Relaxed structures: Al4N3P

Biaxial strain was applied to Al4N3P in the (001) plane. Positive strain is tensile. The atoms and the rest of the lattice relaxed, so that the only stress is the imposed one.

Al4N3P (P-43m), relaxed in MS0 (VASP):
{"group": "P-43m", "cell": {"a": 4.655}, "sites": [["Al", "4e", 0.2726, 0.2726, 0.7274], ["N", "3c", 0, 0.5, 0.5], ["P", "1a", 0, 0, 0]]}

Al4N3P (P-43m), relaxed in vdW-DF-cx (SIESTA):
{"group": "P-43m", "cell": {"a": 4.687}, "sites": [["Al", "4e", 0.2725, 0.2725, 0.7275], ["N", "3c", 0, 0.5, 0.5], ["P", "1a", 0, 0, 0]]}

Al4N3P (P-43m), +0.75% biaxial strain in the (001) plane, relaxed in r2SCAN (VASP):
{"group": "P-42m", "cell": {"a": 4.685, "c": 4.614}, "sites": [["Al", "4n", 0.2721, 0.2721, 0.7274], ["N", "1d", 0.5, 0.5, 0], ["N", "2f", 0, 0.5, 0.5], ["P", "1a", 0, 0, 0]]}

Al4N3P (P-43m), +0.75% biaxial strain in the (001) plane, relaxed in PBEsol (VASP):
{"group": "P-42m", "cell": {"a": 4.691, "c": 4.617}, "sites": [["Al", "4n", 0.2727, 0.2727, 0.7268], ["N", "1d", 0.5, 0.5, 0], ["N", "2f", 0, 0.5, 0.5], ["P", "1a", 0, 0, 0]]}

Al4N3P (P-43m), +0.75% biaxial strain in the (001) plane, relaxed in LDA (GPAW):
{"group": "P-42m", "cell": {"a": 4.661, "c": 4.587}, "sites": [["Al", "4n", 0.2727, 0.2727, 0.7268], ["N", "1d", 0.5, 0.5, 0], ["N", "2f", 0, 0.5, 0.5], ["P", "1a", 0, 0, 0]]}

Al4N3P (P-43m), +0.75% biaxial strain in the (001) plane, relaxed in MS0 (VASP):
{"group": "P-42m", "cell": {"a": 4.69, "c": 4.62}, "sites": [["Al", "4n", 0.2723, 0.2723, 0.7271], ["N", "1d", 0.5, 0.5, 0], ["N", "2f", 0, 0.5, 0.5], ["P", "1a", 0, 0, 0]]}

Al4N3P (P-43m), +0.75% biaxial strain in the (001) plane, relaxed in vdW-DF-cx (SIESTA):
{"group": "P-42m", "cell": {"a": 4.722, "c": 4.647}, "sites": [["Al", "4n", 0.2723, 0.2723, 0.7273], ["N", "1d", 0.5, 0.5, 0], ["N", "2f", 0, 0.5, 0.5], ["P", "1a", 0, 0, 0]]}

Al4N3P (P-43m), +1.5% biaxial strain in the (001) plane, relaxed in r2SCAN (VASP):
{"group": "P-42m", "cell": {"a": 4.72, "c": 4.578}, "sites": [["Al", "4n", 0.2718, 0.2718, 0.7271], ["N", "1d", 0.5, 0.5, 0], ["N", "2f", 0, 0.5, 0.5], ["P", "1a", 0, 0, 0]]}

Al4N3P (P-43m), +1.5% biaxial strain in the (001) plane, relaxed in PBEsol (VASP):
{"group": "P-42m", "cell": {"a": 4.726, "c": 4.578}, "sites": [["Al", "4n", 0.2724, 0.2724, 0.7265], ["N", "1d", 0.5, 0.5, 0], ["N", "2f", 0, 0.5, 0.5], ["P", "1a", 0, 0, 0]]}

Al4N3P (P-43m), +1.5% biaxial strain in the (001) plane, relaxed in LDA (GPAW):
{"group": "P-42m", "cell": {"a": 4.696, "c": 4.548}, "sites": [["Al", "4n", 0.2725, 0.2725, 0.7265], ["N", "1d", 0.5, 0.5, 0], ["N", "2f", 0, 0.5, 0.5], ["P", "1a", 0, 0, 0]]}

Al4N3P (P-43m), +1.5% biaxial strain in the (001) plane, relaxed in MS0 (VASP):
{"group": "P-42m", "cell": {"a": 4.725, "c": 4.584}, "sites": [["Al", "4n", 0.2722, 0.2722, 0.7267], ["N", "1d", 0.5, 0.5, 0], ["N", "2f", 0, 0.5, 0.5], ["P", "1a", 0, 0, 0]]}

Al4N3P (P-43m), +1.5% biaxial strain in the (001) plane, relaxed in vdW-DF-cx (SIESTA):
{"group": "P-42m", "cell": {"a": 4.757, "c": 4.608}, "sites": [["Al", "4n", 0.272, 0.272, 0.727], ["N", "1d", 0.5, 0.5, 0], ["N", "2f", 0, 0.5, 0.5], ["P", "1a", 0, 0, 0]]}

Al4N3P (P-43m), +2.25% biaxial strain in the (001) plane, relaxed in r2SCAN (VASP):
{"group": "P-42m", "cell": {"a": 4.754, "c": 4.54}, "sites": [["Al", "4n", 0.2715, 0.2715, 0.7267], ["N", "1d", 0.5, 0.5, 0], ["N", "2f", 0, 0.5, 0.5], ["P", "1a", 0, 0, 0]]}

Al4N3P (P-43m), +2.25% biaxial strain in the (001) plane, relaxed in PBEsol (VASP):
{"group": "P-42m", "cell": {"a": 4.761, "c": 4.538}, "sites": [["Al", "4n", 0.2721, 0.2721, 0.7261], ["N", "1d", 0.5, 0.5, 0], ["N", "2f", 0, 0.5, 0.5], ["P", "1a", 0, 0, 0]]}

Al4N3P (P-43m), +2.25% biaxial strain in the (001) plane, relaxed in LDA (GPAW):
{"group": "P-42m", "cell": {"a": 4.73, "c": 4.508}, "sites": [["Al", "4n", 0.2722, 0.2722, 0.7261], ["N", "1d", 0.5, 0.5, 0], ["N", "2f", 0, 0.5, 0.5], ["P", "1a", 0, 0, 0]]}

Al4N3P (P-43m), +2.25% biaxial strain in the (001) plane, relaxed in MS0 (VASP):
{"group": "P-42m", "cell": {"a": 4.76, "c": 4.545}, "sites": [["Al", "4n", 0.2722, 0.2722, 0.7261], ["N", "1d", 0.5, 0.5, 0], ["N", "2f", 0, 0.5, 0.5], ["P", "1a", 0, 0, 0]]}

Al4N3P (P-43m), +2.25% biaxial strain in the (001) plane, relaxed in vdW-DF-cx (SIESTA):
{"group": "P-42m", "cell": {"a": 4.792, "c": 4.569}, "sites": [["Al", "4n", 0.2717, 0.2717, 0.7266], ["N", "1d", 0.5, 0.5, 0], ["N", "2f", 0, 0.5, 0.5], ["P", "1a", 0, 0, 0]]}

Al4N3P (P-43m), +2.25% biaxial strain in the (001) plane, other dimensions held, relaxed in r2SCAN (VASP):
{"group": "P-42m", "cell": {"a": 4.754, "c": 4.65}, "sites": [["Al", "4n", 0.2716, 0.2716, 0.7277], ["N", "1d", 0.5, 0.5, 0], ["N", "2f", 0, 0.5, 0.5], ["P", "1a", 0, 0, 0]]}

Al4N3P (P-43m), +2.25% biaxial strain in the (001) plane, other dimensions held, relaxed in PBEsol (VASP):
{"group": "P-42m", "cell": {"a": 4.761, "c": 4.656}, "sites": [["Al", "4n", 0.2722, 0.2722, 0.7271], ["N", "1d", 0.5, 0.5, 0], ["N", "2f", 0, 0.5, 0.5], ["P", "1a", 0, 0, 0]]}

Al4N3P (P-43m), +2.25% biaxial strain in the (001) plane, other dimensions held, relaxed in LDA (GPAW):
{"group": "P-42m", "cell": {"a": 4.73, "c": 4.626}, "sites": [["Al", "4n", 0.2722, 0.2722, 0.7271], ["N", "1d", 0.5, 0.5, 0], ["N", "2f", 0, 0.5, 0.5], ["P", "1a", 0, 0, 0]]}

Al4N3P (P-43m), +2.25% biaxial strain in the (001) plane, other dimensions held, relaxed in MS0 (VASP):
{"group": "P-42m", "cell": {"a": 4.76, "c": 4.655}, "sites": [["Al", "4n", 0.2718, 0.2718, 0.7274], ["N", "1d", 0.5, 0.5, 0], ["N", "2f", 0, 0.5, 0.5], ["P", "1a", 0, 0, 0]]}

Al4N3P (P-43m), +2.25% biaxial strain in the (001) plane, other dimensions held, relaxed in vdW-DF-cx (SIESTA):
{"group": "P-42m", "cell": {"a": 4.792, "c": 4.687}, "sites": [["Al", "4n", 0.2718, 0.2718, 0.7276], ["N", "1d", 0.5, 0.5, 0], ["N", "2f", 0, 0.5, 0.5], ["P", "1a", 0, 0, 0]]}
